Relaxed structures: Ga3AlAs4

In Ga3AlAs4, one As atom in 16 (next to 4 Ga) was replaced by P or Bi. All runs used one cell of 32 atoms, in which the atoms and the lattice relaxed.

Ga3AlAs4 (Amm2), relaxed in PBE (VASP):
{"group": "Amm2", "cell": {"a": 4.066, "b": 8.123, "c": 11.475}, "sites": [["Al", "2a", 0, 0, 0.0004], ["As", "2b", 0.5, 0, 0.1242], ["As", "2b", 0.5, 0, 0.6249], ["As", "4d", 0, 0.2492, 0.8753], ["Ga", "2a", 0, 0, 0.4998], ["Ga", "4e", 0.5, 0.2497, 0.2501]]}

P substituting for As (next to 4 Ga) in Ga3AlAs4 (Amm2), 1 in 16, relaxed in PBE (VASP):
{"group": "Cmm2", "cell": {"a": 8.111, "b": 16.204, "c": 11.444}, "sites": [["Al", "4c", 0.25, 0.25, 0.4996], ["Al", "4d", 0.2499, 0, 0.9998], ["As", "2a", 0, 0, 0.3751], ["As", "2a", 0, 0, 0.8756], ["As", "2b", 0, 0.5, 0.8759], ["As", "4e", 0, 0.249, 0.8751], ["As", "4e", 0, 0.2509, 0.3757], ["As", "8f", 0.2486, 0.3759, 0.1259], ["As", "8f", 0.2487, 0.3751, 0.6235], ["Ga", "4c", 0.25, 0.25, 0.0014], ["Ga", "4d", 0.2439, 0.5, 0.4966], ["Ga", "4e", 0, 0.124, 0.7482], ["Ga", "4e", 0, 0.1254, 0.2497], ["Ga", "4e", 0, 0.3748, 0.7503], ["Ga", "4e", 0, 0.3783, 0.2539], ["P", "2b", 0, 0.5, 0.3753]]}

Bi substituting for As (next to 4 Ga) in Ga3AlAs4 (Amm2), 1 in 16, relaxed in PBE (VASP):
{"group": "Cmm2", "cell": {"a": 8.193, "b": 16.364, "c": 11.554}, "sites": [["Al", "4c", 0.25, 0.25, 0.4995], ["Al", "4d", 0.2497, 0.5, 0.9992], ["As", "2a", 0, 0, 0.3758], ["As", "2a", 0, 0, 0.8763], ["As", "2b", 0, 0.5, 0.8755], ["As", "4e", 0, 0.2478, 0.3757], ["As", "4e", 0, 0.2525, 0.8751], ["As", "8f", 0.2466, 0.1259, 0.1216], ["As", "8f", 0.2466, 0.1268, 0.6277], ["Bi", "2b", 0, 0.5, 0.3745], ["Ga", "4c", 0.25, 0.25, 0.9973], ["Ga", "4d", 0.235, 0, 0.5096], ["Ga", "4e", 0, 0.1242, 0.2508], ["Ga", "4e", 0, 0.1271, 0.7542], ["Ga", "4e", 0, 0.366, 0.2399], ["Ga", "4e", 0, 0.376, 0.749]]}
